Relaxed structures: Hg2Ge2PAs3

The amount of S in Hg2Ge2PAs3 was varied, by putting it in place of one As atom (site 2 of 2) in cells of 32 and 16 atoms. In each cell the atoms and the lattice relaxed.

Hg2Ge2PAs3 (C2), relaxed in SOGGA11 (VASP):
{"group": "C2", "cell": {"a": 12.472, "b": 5.896, "c": 5.975, "beta": 117.86}, "sites": [["As", "2a", 0, 0.2586, 0], ["As", "4c", 0.2361, 0.7907, 0.2671], ["Ge", "4c", 0.1219, 0.505, 0.361], ["Hg", "4c", 0.1247, 0.0095, 0.8156], ["P", "2b", 0, 0.7016, 0.5]]}

Hg2Ge2PAs3 (C2), relaxed in r2SCAN-L (VASP):
{"group": "C2", "cell": {"a": 12.69, "b": 5.984, "c": 5.953, "beta": 117.3}, "sites": [["As", "2a", 0, 0.2855, 0], ["As", "4c", 0.2469, 0.7676, 0.2741], ["Ge", "4c", 0.1232, 0.5127, 0.3759], ["Hg", "4c", 0.1201, 0.0025, 0.8484], ["P", "2b", 0, 0.7196, 0.5]]}

Hg2Ge2PAs3 (C2), relaxed in PBEsol+D3(BJ) (SIESTA):
{"group": "C2", "cell": {"a": 12.631, "b": 5.881, "c": 5.832, "beta": 116.92}, "sites": [["As", "2a", 0, 0.2778, 0], ["As", "4c", 0.2468, 0.7695, 0.265], ["Ge", "4c", 0.1243, 0.5127, 0.375], ["Hg", "4c", 0.1181, 0.0026, 0.8436], ["P", "2b", 0, 0.7231, 0.5]]}

S substituting for As (site 2 of 2) in Hg2Ge2PAs3 (C2), 8.33% S, relaxed in r2SCAN (VASP):
32
Lattice="-2.6896 5.9408 5.2872 -2.696 -5.9424 5.2857 12.6196 0.0069 0.0253" pbc="T T T"
Hg 10.795 -0.001 0.75
As 2.369 -1.402 1.445
As 8.768 1.539 1.494
Ge 6.887 0.059 1.999
P 11.249 -1.599 2.665
P 4.989 1.308 2.658
Ge 9.357 -2.868 3.295
Ge 3.071 0.082 3.28
Ge 9.367 3.048 3.321
S 7.581 -1.39 3.74
As 1.215 1.576 3.835
Hg -0.742 -0.049 4.543
Hg 5.496 2.999 4.474
Hg 5.32 -3.037 4.65
As -2.679 -4.199 5.266
As 3.579 -1.217 5.311
As -2.658 1.688 5.268
As 3.604 4.664 5.303
Hg 1.681 2.962 6.047
Hg 1.714 -3.016 6.053
Hg 8.079 0.125 6.252
As 5.976 1.633 6.72
As -0.25 -1.394 6.763
Ge -2.132 -2.883 7.275
Ge 4.17 0.105 7.309
Ge -2.183 3.039 7.286
P 8.572 -1.653 7.947
P 2.289 1.381 7.945
Ge 0.401 0.105 8.606
As 4.827 -1.383 9.141
As -1.49 1.569 9.13
Hg -3.479 -0.029 9.802

S substituting for As (site 2 of 2) in Hg2Ge2PAs3 (C2), 8.33% S, relaxed in PBEsol (VASP):
32
Lattice="-2.6738 5.9089 5.2531 -2.6761 -5.9098 5.253 12.6039 0.0025 0.0598" pbc="T T T"
Hg 10.768 -0.011 0.792
As 2.365 -1.388 1.421
As 8.764 1.537 1.491
Ge 6.875 0.063 2.01
P 11.239 -1.586 2.692
P 4.982 1.319 2.665
Ge 9.355 -2.871 3.317
Ge 3.067 0.08 3.272
Ge 9.367 3.03 3.333
S 7.568 -1.386 3.775
As 1.213 1.571 3.843
Hg -0.731 -0.049 4.52
Hg 5.503 2.986 4.475
Hg 5.401 -2.986 4.618
As -2.658 -4.208 5.245
As -2.642 1.658 5.233
As 3.599 -1.238 5.289
As 3.604 4.618 5.29
Hg 1.747 -2.997 6.036
Hg 1.685 2.949 6.036
Hg 8.065 0.088 6.184
As -0.213 -1.385 6.718
As 5.999 1.617 6.684
Ge -2.102 -2.865 7.238
Ge -2.167 3.017 7.248
Ge 4.181 0.101 7.277
P 8.582 -1.633 7.917
P 2.313 1.392 7.915
Ge 0.427 0.112 8.57
As 4.84 -1.372 9.126
As -1.474 1.562 9.104
Hg -3.458 -0.031 9.721

S substituting for As (site 2 of 2) in Hg2Ge2PAs3 (C2), 8.33% S, relaxed in r2SCAN-L (VASP):
32
Lattice="-2.7102 6.0001 5.3369 -2.7205 -6.0044 5.3365 12.6407 0.0112 -0.0174" pbc="T T T"
Hg 10.831 0.004 0.716
As 2.354 -1.419 1.458
As 8.783 1.556 1.478
Ge 6.907 0.057 1.993
P 11.247 -1.631 2.644
P 5.001 1.292 2.677
Ge 9.347 -2.894 3.294
Ge 3.071 0.073 3.295
Ge 9.378 3.074 3.312
S 7.583 -1.397 3.743
As 1.221 1.602 3.842
Hg 5.479 3.06 4.468
Hg -0.736 -0.054 4.56
Hg 5.303 -3.043 4.668
As -2.689 -4.228 5.315
As -2.663 1.712 5.318
As 3.573 4.718 5.34
As 3.538 -1.222 5.351
Hg 1.673 -3.071 6.125
Hg 1.647 2.968 6.106
Hg 8.069 0.139 6.259
As 5.953 1.672 6.749
As -0.281 -1.397 6.825
Ge -2.166 -2.899 7.334
Ge 4.164 0.114 7.344
Ge -2.219 3.065 7.359
P 8.55 -1.678 7.967
P 2.275 1.375 8.014
Ge 0.375 0.107 8.677
As 4.82 -1.391 9.18
As -1.517 1.586 9.204
Hg -3.51 -0.047 9.879

S substituting for As (site 2 of 2) in Hg2Ge2PAs3 (C2), 8.33% S, relaxed in PBEsol+D3(BJ) (SIESTA):
32
Lattice="-2.6546 5.8825 5.2061 -2.6367 -5.8882 5.2215 12.5666 -0.0191 0.1105" pbc="T T T"
Hg 10.7 -0.059 0.913
As 2.364 -1.361 1.381
As 8.731 1.55 1.489
Ge 6.842 0.082 2.019
P 4.959 1.328 2.687
P 11.221 -1.645 2.754
Ge 3.055 0.064 3.267
Ge 9.351 -2.942 3.377
Ge 9.339 2.989 3.368
S 7.57 -1.378 3.815
As 1.228 -4.318 3.856
As 1.229 1.58 3.85
Hg -0.723 -0.028 4.456
Hg 5.496 2.994 4.467
Hg 5.509 -2.921 4.574
As -2.63 -4.258 5.247
As 3.628 -1.269 5.263
As 9.919 1.59 5.307
As 3.587 4.587 5.279
Hg 1.786 -2.987 6.04
Hg 8.011 -0.015 6.127
Hg 1.693 2.921 6.059
As -0.17 -1.36 6.645
As 6.018 1.59 6.64
Ge -2.035 -2.862 7.189
Ge 4.205 0.08 7.241
Ge -2.118 2.985 7.181
P 8.591 -1.667 7.889
P 2.352 1.378 7.901
Ge 0.458 0.101 8.528
As 4.875 -1.356 9.119
Hg -3.415 -0.028 9.587

S substituting for As (site 2 of 2) in Hg2Ge2PAs3 (C2), 16.7% S, relaxed in r2SCAN (VASP):
16
Lattice="6.3453 -2.9784 0.0339 3.6381 2.9419 5.3062 -2.692 -5.96 5.3246" pbc="T T T"
Hg 4.484 -2.87 0.991
As 2.377 -1.367 1.425
Ge 0.573 -2.892 2.022
P 5.013 -4.626 2.692
Ge 3.066 0.078 3.291
Ge 3.099 -5.871 3.355
S 7.621 -1.414 3.76
As 1.225 -4.379 3.861
Hg 5.402 -3.065 4.677
As 3.661 -7.269 5.318
As 3.62 -1.245 5.316
Hg 1.785 -3.035 6.074
As 6.111 -4.442 6.819
Ge 4.205 -5.93 7.342
P 2.286 -4.648 7.976
Hg 2.871 -3.021 9.818

S substituting for As (site 2 of 2) in Hg2Ge2PAs3 (C2), 16.7% S, relaxed in PBEsol (VASP):
16
Lattice="6.3396 -2.9614 0.0508 3.6482 2.9231 5.2785 -2.6733 -5.9219 5.2789" pbc="T T T"
Hg 4.458 -2.892 0.933
As 2.393 -1.365 1.408
Ge 0.579 -2.876 2.008
P 5.019 -4.581 2.675
Ge 3.111 -5.826 3.34
Ge 3.073 0.063 3.294
S 7.604 -1.407 3.791
As 1.229 -4.348 3.858
Hg 5.473 -3.019 4.619
As 3.665 -7.238 5.292
As 3.639 -1.278 5.298
Hg 1.789 -3.015 6.051
As 6.126 -4.403 6.766
Ge 4.208 -5.882 7.308
P 2.297 -4.6 7.943
Hg 2.895 -2.991 9.771

S substituting for As (site 2 of 2) in Hg2Ge2PAs3 (C2), 16.7% S, relaxed in r2SCAN-L (VASP):
16
Lattice="6.3528 -3.0065 0.0127 3.6231 2.9664 5.334 -2.711 -6.0115 5.3741" pbc="T T T"
Hg 4.476 -2.912 0.993
As 2.365 -1.37 1.433
Ge 0.57 -2.925 2.023
P 5.014 -4.697 2.699
Ge 3.052 0.083 3.307
Ge 3.092 -5.936 3.372
S 7.623 -1.42 3.76
As 1.233 -4.41 3.872
Hg 5.411 -3.079 4.677
As 3.601 -1.251 5.336
As 3.642 -7.33 5.354
Hg 1.768 -3.068 6.125
As 6.087 -4.482 6.855
Ge 4.178 -5.978 7.387
P 2.262 -4.701 8.039
Hg 2.851 -3.031 9.877

S substituting for As (site 2 of 2) in Hg2Ge2PAs3 (C2), 16.7% S, relaxed in PBEsol+D3(BJ) (SIESTA):
16
Lattice="6.3344 -2.965 0.08 3.6556 2.8963 5.2497 -2.6327 -5.9001 5.2364" pbc="T T T"
Hg 4.414 -2.963 0.877
As 2.416 -1.364 1.378
Ge 0.606 -2.868 1.998
P 5.034 -4.569 2.664
Ge 3.126 -5.806 3.336
Ge 3.082 -0.002 3.317
S 7.6 -1.419 3.817
As 1.265 -4.306 3.87
Hg 5.561 -2.989 4.545
As 3.663 -7.233 5.28
As 3.672 -1.348 5.303
Hg 1.806 -3.024 6.092
As 6.15 -4.379 6.71
Ge 4.23 -5.852 7.264
P 2.324 -4.604 7.945
Hg 2.93 -2.953 9.71
